Relaxed structures: InSnBi

In InSnBi, every In atom was replaced by Ag, Au or Tl. Each began in the structure of InSnBi, and the atoms and the lattice relaxed within its symmetry.

AuSnBi (Cm), held on the lattice of InSnBi, relaxed in PBEsol (VASP):
{"group": "Cm", "cell": {"a": 7.373, "b": 4.216, "c": 6.328, "beta": 112.34}, "sites": [["Au", "2a", 0.4985, 0.5, 0.9963], ["Bi", "2a", 0.2487, 0.5, 0.2477], ["Sn", "2a", 0.2594, 0, 0.7786]]}
